Relaxed structures: AuO

Films of AuO with (001) faces were cut to different thicknesses. Each has the bulk's composition, and bare surfaces. The in-plane lattice was held at the bulk's, and all atoms relaxed.

AuO (C2/c), relaxed in PBEsol:
{"group": "C2/c", "cell": {"a": 12.79, "b": 3.898, "c": 5.551, "beta": 113.22}, "sites": [["Au", "4a", 0, 0, 0], ["Au", "4d", 0.25, 0.25, 0.5], ["O", "8f", 0.1669, 0.103, 0.1232]]}

The (001) surface of AuO (C2/c), 5.1 Å film, relaxed in r2SCAN:
8
Lattice="3.8344 0 0 -1.9172 6.5116 0 0 0 16.8072" pbc="T T F"
O 2.191 2.546 6.418
Au 1.005 1.229 7.2
Au 1.931 4.339 7.15
O 1.583 6.27 7.585
O 1.583 1.182 9.223
Au 1.005 6.223 9.607
Au 1.931 3.114 9.657
O 2.191 4.906 10.39

The (001) surface of AuO (C2/c), 5.1 Å film, relaxed in PBEsol:
8
Lattice="3.8989 0 0 -1.9494 6.3944 0 0 0 16.8072" pbc="T T F"
O 2.224 2.485 6.408
Au 1.034 1.182 7.185
Au 1.955 4.251 7.163
O 1.61 6.168 7.566
O 1.61 1.15 9.241
Au 1.955 3.067 9.644
Au 1.034 6.136 9.622
O 2.224 4.833 10.399

The (001) surface of AuO (C2/c), 7.7 Å film, relaxed in r2SCAN:
12
Lattice="3.8344 0 0 -1.9172 6.5116 0 0 0 19.3578" pbc="T T F"
O 2.049 2.479 6.463
Au 0.761 1.171 7.158
Au 1.772 4.289 7.153
O 1.395 6.2 7.718
O 1.506 1.274 9.143
Au 1.917 3.169 9.679
Au 0.959 6.425 9.679
O 2.328 5.064 10.215
O 2.44 0.138 11.64
Au 2.063 2.049 12.205
Au -0.761 5.167 12.199
O 1.785 3.858 12.895

The (001) surface of AuO (C2/c), 7.7 Å film, relaxed in PBEsol:
12
Lattice="3.8989 0 0 -1.9494 6.3944 0 0 0 19.3578" pbc="T T F"
O 2.031 2.401 6.438
Au 0.755 1.108 7.154
Au 1.76 4.177 7.169
O 1.393 6.073 7.722
O 1.507 1.231 9.181
Au 1.949 3.112 9.679
Au 0.975 6.309 9.679
O -1.507 4.993 10.176
O 2.505 0.151 11.636
Au 2.139 2.047 12.189
Au -0.755 5.116 12.204
O 1.868 3.823 12.919

The (001) surface of AuO (C2/c), 10.2 Å film, relaxed in r2SCAN:
16
Lattice="3.8344 0 0 -1.9172 6.5116 0 0 0 21.9084" pbc="T T F"
O 2.123 2.431 6.475
Au 0.818 1.115 7.129
Au 1.859 4.222 7.198
O 1.487 6.132 7.742
O 1.628 1.273 9.143
Au 2.04 3.14 9.719
Au 1.038 6.408 9.685
O -1.407 5.046 10.287
O 2.428 0.178 11.622
Au 2.04 2.083 12.19
Au -0.879 5.328 12.224
O 1.628 3.951 12.765
O -0.43 5.603 14.166
Au 1.859 1.002 14.71
Au 0.818 4.109 14.779
O 2.123 2.793 15.434

The (001) surface of AuO (C2/c), 10.2 Å film, relaxed in PBEsol:
16
Lattice="3.8989 0 0 -1.9494 6.3944 0 0 0 21.9084" pbc="T T F"
O 2.111 2.348 6.451
Au 0.827 1.043 7.128
Au 1.865 4.103 7.222
O 1.516 5.998 7.763
O 1.647 1.216 9.182
Au 2.086 3.072 9.724
Au 1.077 6.288 9.702
O -1.383 4.965 10.27
O 2.516 0.165 11.639
Au 2.086 2.058 12.185
Au -0.872 5.236 12.207
O 1.647 3.913 12.726
O -0.434 5.526 14.146
Au 1.865 1.026 14.687
Au 0.828 4.087 14.781
O 2.111 2.782 15.457
